Relaxed structures: Sc4InC2S

In Sc4InC2S, every C atom was replaced by B or N. Each began in the structure of Sc4InC2S, and the atoms and the lattice relaxed within its symmetry.

Sc4InC2S (P-6m2), relaxed in LDA (VASP):
{"group": "P-6m2", "cell": {"a": 3.335, "c": 13.412}, "sites": [["C", "2h", "1/3", "2/3", 0.2786], ["In", "1e", "2/3", "1/3", 0], ["S", "1b", 0, 0, 0.5], ["Sc", "2g", 0, 0, 0.1909], ["Sc", "2i", "2/3", "1/3", 0.3712]]}

Sc4InC2S (P-6m2), relaxed in LAK (VASP):
{"group": "P-6m2", "cell": {"a": 3.434, "c": 13.78}, "sites": [["C", "2h", "1/3", "2/3", 0.2807], ["In", "1e", "2/3", "1/3", 0], ["S", "1b", 0, 0, 0.5], ["Sc", "2g", 0, 0, 0.1926], ["Sc", "2i", "2/3", "1/3", 0.3709]]}

Sc4InB2S (P-6m2), relaxed in PBEsol (our DFT code):
{"group": "P-6m2", "cell": {"a": 3.379, "c": 14.221}, "sites": [["B", "2h", "1/3", "2/3", 0.2781], ["In", "1e", "2/3", "1/3", 0], ["S", "1b", 0, 0, 0.5], ["Sc", "2g", 0, 0, 0.1797], ["Sc", "2i", "2/3", "1/3", 0.3794]]}

Sc4InB2S (P-6m2), relaxed in LAK (VASP):
{"group": "P-6m2", "cell": {"a": 3.459, "c": 14.488}, "sites": [["B", "2h", "1/3", "2/3", 0.2796], ["In", "1e", "2/3", "1/3", 0], ["S", "1b", 0, 0, 0.5], ["Sc", "2g", 0, 0, 0.1821], ["Sc", "2i", "2/3", "1/3", 0.379]]}

Sc4InN2S (P-6m2), relaxed in PBEsol (our DFT code):
{"group": "P-6m2", "cell": {"a": 3.282, "c": 13.18}, "sites": [["In", "1e", "2/3", "1/3", 0], ["N", "2h", "1/3", "2/3", 0.2767], ["S", "1b", 0, 0, 0.5], ["Sc", "2g", 0, 0, 0.1878], ["Sc", "2i", "2/3", "1/3", 0.3677]]}

Sc4InN2S (P-6m2), relaxed in LDA (VASP):
{"group": "P-6m2", "cell": {"a": 3.255, "c": 13.067}, "sites": [["In", "1e", "2/3", "1/3", 0], ["N", "2h", "1/3", "2/3", 0.276], ["S", "1b", 0, 0, 0.5], ["Sc", "2g", 0, 0, 0.1871], ["Sc", "2i", "2/3", "1/3", 0.3674]]}

Sc4InN2S (P-6m2), relaxed in LAK (VASP):
{"group": "P-6m2", "cell": {"a": 3.36, "c": 13.382}, "sites": [["In", "1e", "2/3", "1/3", 0], ["N", "2h", "1/3", "2/3", 0.2792], ["S", "1b", 0, 0, 0.5], ["Sc", "2g", 0, 0, 0.1879], ["Sc", "2i", "2/3", "1/3", 0.3676]]}

Sc4InN2S (P-6m2), held on the lattice of Sc4InC2S, relaxed in r2SCAN (our DFT code):
{"group": "P-6m2", "cell": {"a": 3.398, "c": 13.631}, "sites": [["In", "1e", "2/3", "1/3", 0], ["N", "2h", "1/3", "2/3", 0.2799], ["S", "1b", 0, 0, 0.5], ["Sc", "2g", 0, 0, 0.1915], ["Sc", "2i", "2/3", "1/3", 0.3682]]}

Sc4InN2S (P-6m2), held on the lattice of Sc4InC2S, relaxed in PBEsol (our DFT code):
{"group": "P-6m2", "cell": {"a": 3.362, "c": 13.541}, "sites": [["In", "1e", "2/3", "1/3", 0], ["N", "2h", "1/3", "2/3", 0.2794], ["S", "1b", 0, 0, 0.5], ["Sc", "2g", 0, 0, 0.1925], ["Sc", "2i", "2/3", "1/3", 0.3689]]}

Sc4InN2S (P-6m2), held on the lattice of Sc4InC2S, relaxed in LAK (VASP):
{"group": "P-6m2", "cell": {"a": 3.434, "c": 13.777}, "sites": [["In", "1e", "2/3", "1/3", 0], ["N", "2h", "1/3", "2/3", 0.2816], ["S", "1b", 0, 0, 0.5], ["Sc", "2g", 0, 0, 0.1916], ["Sc", "2i", "2/3", "1/3", 0.3682]]}
